Relaxed structures: Cd4Zn2S5Se

One point defect at a time was put into Cd4Zn2S5Se: Cd vacancy (site 2 of 4); Cd vacancy (site 4 of 4). The perfect cell has 36 atoms. Its lattice was held, and the atoms relaxed.

Cd4Zn2S5Se (P3m1), relaxed in BEEF-vdW (VASP):
{"group": "P3m1", "cell": {"a": 4.125, "c": 20.464}, "sites": [["Cd", "1a", 0, 0, 0.5042], ["Cd", "1a", 0, 0, 0.9962], ["Cd", "1c", "2/3", "1/3", 0.3321], ["Cd", "1c", "2/3", "1/3", 0.8245], ["S", "1a", 0, 0, 0.3785], ["S", "1a", 0, 0, 0.871], ["S", "1b", "1/3", "2/3", 0.5498], ["S", "1c", "2/3", "1/3", 0.2059], ["S", "1c", "2/3", "1/3", 0.6984], ["Se", "1b", "1/3", "2/3", 0.0514], ["Zn", "1b", "1/3", "2/3", 0.1729], ["Zn", "1b", "1/3", "2/3", 0.6651]]}

A neutral Cd vacancy (site 2 of 4) in Cd4Zn2S5Se (P3m1), 36-atom cell, relaxed in r2SCAN (VASP):
{"group": "P31m", "cell": {"a": 7.024, "c": 20.173}, "sites": [["Cd", "1a", 0, 0, 0.668], ["Cd", "2b", "1/3", "2/3", 0.1714], ["Cd", "2b", "1/3", "2/3", 0.6677], ["Cd", "3c", 0, 0.6666, 0.0115], ["Cd", "3c", 0, 0.6677, 0.4932], ["S", "1a", 0, 0, 0.2995], ["S", "1a", 0, 0, 0.7954], ["S", "2b", "1/3", "2/3", 0.2995], ["S", "2b", "1/3", "2/3", 0.795], ["S", "3c", 0, 0.3339, 0.4475], ["S", "3c", 0, 0.6668, 0.6205], ["S", "3c", 0, 0.6883, 0.1331], ["Se", "3c", 0, 0.3334, 0.9507], ["Zn", "3c", 0, 0.3263, 0.3295], ["Zn", "3c", 0, 0.3339, 0.8288]]}

A neutral Cd vacancy (site 2 of 4) in Cd4Zn2S5Se (P3m1), 36-atom cell, relaxed in PBEsol (VASP):
{"group": "P31m", "cell": {"a": 6.976, "c": 20.001}, "sites": [["Cd", "1a", 0, 0, 0.3321], ["Cd", "2b", "1/3", "2/3", 0.3325], ["Cd", "2b", "1/3", "2/3", 0.8294], ["Cd", "3c", 0, 0.3323, 0.5069], ["Cd", "3c", 0, 0.3336, 0.9875], ["S", "1a", 0, 0, 0.2047], ["S", "1a", 0, 0, 0.7021], ["S", "2b", "1/3", "2/3", 0.2051], ["S", "2b", "1/3", "2/3", 0.7009], ["S", "3c", 0, 0.308, 0.8658], ["S", "3c", 0, 0.3332, 0.3796], ["S", "3c", 0, 0.6661, 0.5527], ["Se", "3c", 0, 0.6666, 0.0487], ["Zn", "3c", 0, 0.6661, 0.1713], ["Zn", "3c", 0, 0.6742, 0.6711]]}

A neutral Cd vacancy (site 2 of 4) in Cd4Zn2S5Se (P3m1), 36-atom cell, relaxed in BEEF-vdW (VASP):
{"group": "P31m", "cell": {"a": 7.144, "c": 20.464}, "sites": [["Cd", "1a", 0, 0, 0.6673], ["Cd", "2b", "1/3", "2/3", 0.1716], ["Cd", "2b", "1/3", "2/3", 0.667], ["Cd", "3c", 0, 0.6658, 0.0116], ["Cd", "3c", 0, 0.6677, 0.4932], ["S", "1a", 0, 0, 0.3], ["S", "1a", 0, 0, 0.7947], ["S", "2b", "1/3", "2/3", 0.2997], ["S", "2b", "1/3", "2/3", 0.7944], ["S", "3c", 0, 0.3339, 0.4482], ["S", "3c", 0, 0.6668, 0.6206], ["S", "3c", 0, 0.6868, 0.133], ["Se", "3c", 0, 0.3328, 0.9506], ["Zn", "3c", 0, 0.3261, 0.3301], ["Zn", "3c", 0, 0.3339, 0.8282]]}

A neutral Cd vacancy (site 4 of 4) in Cd4Zn2S5Se (P3m1), 36-atom cell, spin-polarized, relaxed in r2SCAN (VASP):
{"group": "P31m", "cell": {"a": 7.024, "c": 20.173}, "sites": [["Cd", "1a", 0, 0, 0.1774], ["Cd", "2b", "1/3", "2/3", 0.1768], ["Cd", "2b", "1/3", "2/3", 0.6616], ["Cd", "3c", 0, 0.6684, 0.0029], ["Cd", "3c", 0, 0.6688, 0.5021], ["S", "1a", 0, 0, 0.3031], ["S", "1a", 0, 0, 0.7935], ["S", "2b", "1/3", "2/3", 0.3025], ["S", "2b", "1/3", "2/3", 0.7916], ["S", "3c", 0, 0.3352, 0.4524], ["S", "3c", 0, 0.667, 0.128], ["S", "3c", 0, 0.6896, 0.6258], ["Se", "3c", 0, 0.3345, 0.9455], ["Zn", "3c", 0, 0.3288, 0.8195], ["Zn", "3c", 0, 0.3341, 0.338]]}

A neutral Cd vacancy (site 4 of 4) in Cd4Zn2S5Se (P3m1), 36-atom cell, spin-polarized, relaxed in PBEsol (VASP) (doubtful):
{"group": "P31m", "cell": {"a": 6.976, "c": 20.001}, "sites": [["Cd", "1a", 0, 0, 0.8225], ["Cd", "2b", "1/3", "2/3", 0.3393], ["Cd", "2b", "1/3", "2/3", 0.8233], ["Cd", "3c", 0, 0.3313, 0.9971], ["Cd", "3c", 0, 0.3318, 0.4968], ["S", "1a", 0, 0, 0.2094], ["S", "1a", 0, 0, 0.6966], ["S", "2b", "1/3", "2/3", 0.2088], ["S", "2b", "1/3", "2/3", 0.6973], ["S", "3c", 0, 0.3067, 0.3732], ["S", "3c", 0, 0.3329, 0.8718], ["S", "3c", 0, 0.6652, 0.5469], ["Se", "3c", 0, 0.6652, 0.0548], ["Zn", "3c", 0, 0.666, 0.6621], ["Zn", "3c", 0, 0.6737, 0.1814]]}

A neutral Cd vacancy (site 4 of 4) in Cd4Zn2S5Se (P3m1), 36-atom cell, spin-polarized, relaxed in BEEF-vdW (VASP):
{"group": "P31m", "cell": {"a": 7.144, "c": 20.464}, "sites": [["Cd", "1a", 0, 0, 0.1775], ["Cd", "2b", "1/3", "2/3", 0.1769], ["Cd", "2b", "1/3", "2/3", 0.661], ["Cd", "3c", 0, 0.6681, 0.5012], ["Cd", "3c", 0, 0.6685, 0.0039], ["S", "1a", 0, 0, 0.3029], ["S", "1a", 0, 0, 0.7934], ["S", "2b", "1/3", "2/3", 0.3024], ["S", "2b", "1/3", "2/3", 0.7914], ["S", "3c", 0, 0.3345, 0.4522], ["S", "3c", 0, 0.667, 0.1289], ["S", "3c", 0, 0.6876, 0.6249], ["Se", "3c", 0, 0.3346, 0.9464], ["Zn", "3c", 0, 0.3286, 0.8196], ["Zn", "3c", 0, 0.334, 0.3377]]}
